Relaxed structures: Mo2GaC

The amount of Ag in Mo2GaC was varied, by putting it in place of one Mo atom in cells of 32 and 8 atoms. In each cell the atoms and the lattice relaxed.

Mo2GaC (P63/mmc), relaxed in HISS:
{"group": "P6_3/mmc", "cell": {"a": 3.033, "c": 12.973}, "sites": [["C", "2a", 0, 0, 0], ["Ga", "2c", "1/3", "2/3", 0.25], ["Mo", "4f", "1/3", "2/3", 0.5877]]}

Ag substituting for Mo in Mo2GaC (P63/mmc), 6.25% Ag, relaxed in r2SCAN:
{"group": "P3m1", "cell": {"a": 6.108, "c": 13.234}, "sites": [["Ag", "1a", 0, 0, 0.6303], ["C", "1b", "1/3", "2/3", 0.0003], ["C", "1b", "1/3", "2/3", 0.4965], ["C", "3d", 0.3262, 0.1631, 0.4971], ["C", "3d", 0.33, 0.165, 0.0007], ["Ga", "1a", 0, 0, 0.2484], ["Ga", "1c", "2/3", "1/3", 0.7462], ["Ga", "3d", 0.0001, 0.5001, 0.2477], ["Ga", "3d", 0.1795, 0.359, 0.7548], ["Mo", "1a", 0, 0, 0.9106], ["Mo", "1c", "2/3", "1/3", 0.0882], ["Mo", "1c", "2/3", "1/3", 0.4068], ["Mo", "3d", 0.1622, 0.3244, 0.4084], ["Mo", "3d", 0.1674, 0.3349, 0.0892], ["Mo", "3d", 0.5006, 0.0013, 0.9134], ["Mo", "3d", 0.5058, 0.0116, 0.5795]]}

Ag substituting for Mo in Mo2GaC (P63/mmc), 6.25% Ag, relaxed in PBEsol:
{"group": "P3m1", "cell": {"a": 6.056, "c": 13.219}, "sites": [["Ag", "1a", 0, 0, 0.6272], ["C", "1b", "1/3", "2/3", 0.0002], ["C", "1b", "1/3", "2/3", 0.4963], ["C", "3d", 0.325, 0.1625, 0.4976], ["C", "3d", 0.3305, 0.1652, 0.0007], ["Ga", "1a", 0, 0, 0.2484], ["Ga", "1c", "2/3", "1/3", 0.7463], ["Ga", "3d", 0.1781, 0.3561, 0.7544], ["Ga", "3d", 0.5004, 0.0007, 0.248], ["Mo", "1a", 0, 0, 0.9108], ["Mo", "1c", "2/3", "1/3", 0.088], ["Mo", "1c", "2/3", "1/3", 0.4079], ["Mo", "3d", 0.1626, 0.3252, 0.4085], ["Mo", "3d", 0.1675, 0.335, 0.0891], ["Mo", "3d", 0.5007, 0.0014, 0.9131], ["Mo", "3d", 0.5051, 0.0102, 0.5802]]}

Ag substituting for Mo in Mo2GaC (P63/mmc), 6.25% Ag, relaxed in r2SCAN+SOC:
{"group": "P3m1", "cell": {"a": 6.108, "c": 13.234}, "sites": [["Ag", "1a", 0, 0, 0.6303], ["C", "1b", "1/3", "2/3", 0.0004], ["C", "1b", "1/3", "2/3", 0.4964], ["C", "3d", 0.3263, 0.1631, 0.4972], ["C", "3d", 0.33, 0.165, 0.0007], ["Ga", "1a", 0, 0, 0.2484], ["Ga", "1c", "2/3", "1/3", 0.7462], ["Ga", "3d", 0.0003, 0.5001, 0.2477], ["Ga", "3d", 0.1795, 0.359, 0.7547], ["Mo", "1a", 0, 0, 0.9105], ["Mo", "1c", "2/3", "1/3", 0.0882], ["Mo", "1c", "2/3", "1/3", 0.4068], ["Mo", "3d", 0.1622, 0.3243, 0.4084], ["Mo", "3d", 0.1674, 0.3347, 0.0892], ["Mo", "3d", 0.5006, 0.0012, 0.9135], ["Mo", "3d", 0.5057, 0.0114, 0.5795]]}

Ag substituting for Mo in Mo2GaC (P63/mmc), 6.25% Ag, relaxed in HSE06:
{"group": "P3m1", "cell": {"a": 6.072, "c": 13.233}, "sites": [["Ag", "1a", 0, 0, 0.6288], ["C", "1b", "1/3", "2/3", 0.0003], ["C", "1b", "1/3", "2/3", 0.4961], ["C", "3d", 0.3254, 0.1627, 0.4972], ["C", "3d", 0.3301, 0.1651, 0.0008], ["Ga", "1a", 0, 0, 0.2486], ["Ga", "1c", "2/3", "1/3", 0.7458], ["Ga", "3d", 0.1782, 0.3563, 0.7558], ["Ga", "3d", 0.5006, 0.0012, 0.2474], ["Mo", "1a", 0, 0, 0.9121], ["Mo", "1c", "2/3", "1/3", 0.0869], ["Mo", "1c", "2/3", "1/3", 0.4078], ["Mo", "3d", 0.162, 0.3239, 0.4091], ["Mo", "3d", 0.1674, 0.3349, 0.0882], ["Mo", "3d", 0.5005, 0.001, 0.9143], ["Mo", "3d", 0.5057, 0.0113, 0.5784]]}

Ag substituting for Mo in Mo2GaC (P63/mmc), 6.25% Ag, relaxed in HISS:
{"group": "P3m1", "cell": {"a": 6.053, "c": 13.16}, "sites": [["Ag", "1a", 0, 0, 0.63], ["C", "1b", "1/3", "2/3", 0.0007], ["C", "1b", "1/3", "2/3", 0.4962], ["C", "3d", 0.3251, 0.1625, 0.497], ["C", "3d", 0.3299, 0.1649, 0.0009], ["Ga", "1a", 0, 0, 0.2486], ["Ga", "1c", "2/3", "1/3", 0.7457], ["Ga", "3d", 0.1789, 0.3579, 0.7558], ["Ga", "3d", 0.5008, 0.0016, 0.2473], ["Mo", "1a", 0, 0, 0.9121], ["Mo", "1c", "2/3", "1/3", 0.0868], ["Mo", "1c", "2/3", "1/3", 0.4072], ["Mo", "3d", 0.162, 0.3241, 0.409], ["Mo", "3d", 0.1673, 0.3345, 0.0884], ["Mo", "3d", 0.5002, 0.0005, 0.9147], ["Mo", "3d", 0.5058, 0.0116, 0.5778]]}

Ag substituting for Mo in Mo2GaC (P63/mmc), 25% Ag, relaxed in r2SCAN:
8
Lattice="3.0414 0 0 -1.5207 2.6339 0 0 0 13.6708" pbc="T T T"
C 0 0 0.038
Mo 1.521 0.878 1.213
Ga 0 1.756 3.321
Mo 1.521 0.878 5.461
C 0 0 6.525
Ag 0 1.756 8.329
Ga 1.521 0.878 10.426
Mo 0 1.756 12.533

Ag substituting for Mo in Mo2GaC (P63/mmc), 25% Ag, relaxed in PBEsol:
8
Lattice="3.0149 0 0 -1.5074 2.6109 0 0 0 13.5542" pbc="T T T"
C 0 0 0.026
Mo 1.507 0.87 1.201
Ga 0 1.741 3.308
Mo 1.507 0.87 5.437
C 0 0 6.535
Ag 0 1.741 8.224
Ga 1.507 0.87 10.306
Mo 0 1.741 12.404

Ag substituting for Mo in Mo2GaC (P63/mmc), 25% Ag, relaxed in r2SCAN+SOC:
8
Lattice="3.0417 0 0 -1.5208 2.6342 0 0 0 13.6693" pbc="T T T"
C 0 0 0.038
Mo 1.521 0.878 1.213
Ga 0 1.756 3.322
Mo 1.521 0.878 5.463
C 0 0 6.525
Ag 0 1.756 8.327
Ga 1.521 0.878 10.424
Mo 0 1.756 12.532

Ag substituting for Mo in Mo2GaC (P63/mmc), 25% Ag, relaxed in HSE06:
8
Lattice="3.0189 0 0 -1.5095 2.6145 0 0 0 13.7683" pbc="T T T"
C 0 0 0.046
Mo 1.509 0.871 1.213
Ga 0 1.743 3.33
Mo 1.509 0.871 5.49
C 0 0 6.547
Ag 0 1.743 8.383
Ga 1.509 0.871 10.532
Mo 0 1.743 12.648

Ag substituting for Mo in Mo2GaC (P63/mmc), 25% Ag, relaxed in HISS:
8
Lattice="3.01 0 0 -1.505 2.6067 0 0 0 13.7587" pbc="T T T"
C 0 0 0.053
Mo 1.505 0.869 1.212
Ga 0 1.738 3.321
Mo 1.505 0.869 5.477
C 0 0 6.508
Ag 0 1.738 8.39
Ga 1.505 0.869 10.541
Mo 0 1.738 12.655
